Relaxed structures: InGaSSe

A second layer was laid on a sheet of InGaSSe, in different stackings. The atoms and the in-plane lattice relaxed, and the threefold axis kept the layers from sliding.

A sheet of InGaSSe, relaxed in r2SCAN+D3(BJ) (VASP):
4
Lattice="3.8034 0 0 -1.9017 3.2939 0 0 0 18.0074" pbc="T T F"
Se 0 2.196 6.517
Ga 0 0 7.663
In 0 0 10.279
S 0 2.196 11.486

A sheet of InGaSSe, two layers, parallel, Se over In, relaxed in r2SCAN+D3(BJ) (VASP):
8
Lattice="3.8052 0 0 -1.9026 3.2954 0 0 0 26.0463" pbc="T T F"
Se 0 0 6.478
Ga 1.903 1.098 7.622
In 1.903 1.098 10.24
S 0 0 11.444
Se 1.903 1.098 14.608
Ga 0 2.197 15.749
In 0 2.197 18.366
S 1.903 1.098 19.572

A sheet of InGaSSe, two layers, parallel, Se over In, relaxed in PBE+D3(BJ) (GPAW):
8
Lattice="3.8184 0 0 -1.9092 3.3068 0 0 0 26.0463" pbc="T T F"
Se 0 0 6.501
Ga 1.909 1.102 7.677
In 1.909 1.102 10.298
S 0 0 11.514
Se 1.909 1.102 14.528
Ga 0 2.205 15.7
In 0 2.205 18.321
S 1.909 1.102 19.541

A sheet of InGaSSe, two layers, parallel, Se over S, relaxed in r2SCAN+D3(BJ) (VASP):
8
Lattice="3.8014 0 0 -1.9007 3.2921 0 0 0 26.7463" pbc="T T F"
Se 0 0 6.511
Ga 1.901 1.097 7.657
In 1.901 1.097 10.272
S 0 0 11.478
Se 0 0 15.272
Ga 1.901 1.097 16.416
In 1.901 1.097 19.033
S 0 0 20.241

A sheet of InGaSSe, two layers, parallel, Se over S, relaxed in PBE+D3(BJ) (GPAW):
8
Lattice="3.8131 0 0 -1.9066 3.3023 0 0 0 26.7463" pbc="T T F"
Se 0 0 6.506
Ga 1.907 1.101 7.686
In 1.907 1.101 10.307
S 0 0 11.528
Se 0 0 15.213
Ga 1.907 1.101 16.392
In 1.907 1.101 19.013
S 0 0 20.235

A sheet of InGaSSe, two layers, parallel, Se over a hollow, relaxed in r2SCAN+D3(BJ) (VASP):
8
Lattice="3.805 0 0 -1.9025 3.2952 0 0 0 26.0463" pbc="T T F"
Se 0 0 6.477
Ga 1.903 1.098 7.621
In 1.903 1.098 10.237
S 0 0 11.44
Se 0 2.197 14.611
Ga 0 0 15.752
In 0 0 18.368
S 0 2.197 19.574

A sheet of InGaSSe, two layers, parallel, Se over a hollow, relaxed in PBE+D3(BJ) (GPAW):
8
Lattice="3.818 0 0 -1.909 3.3065 0 0 0 26.0463" pbc="T T F"
Se 0 0 6.502
Ga 1.909 1.102 7.679
In 1.909 1.102 10.3
S 0 0 11.515
Se 0 2.204 14.525
Ga 0 0 15.699
In 0 0 18.32
S 0 2.204 19.54

A sheet of InGaSSe, two layers, turned 180°, Se over In, relaxed in r2SCAN+D3(BJ) (VASP):
8
Lattice="3.8048 0 0 -1.9024 3.2951 0 0 0 26.0463" pbc="T T F"
Se 0 0 6.47
Ga 1.902 1.098 7.614
In 1.902 1.098 10.23
S 0 0 11.433
Se 1.902 1.098 14.618
Ga 0 0 15.759
In 0 0 18.375
S 1.902 1.098 19.582

A sheet of InGaSSe, two layers, turned 180°, Se over In, relaxed in PBE+D3(BJ) (GPAW):
8
Lattice="3.8171 0 0 -1.9085 3.3057 0 0 0 26.0463" pbc="T T F"
Se 0 0 6.478
Ga 1.909 1.102 7.655
In 1.909 1.102 10.276
S 0 0 11.493
Se 1.909 1.102 14.549
Ga 0 0 15.722
In 0 0 18.343
S 1.909 1.102 19.564
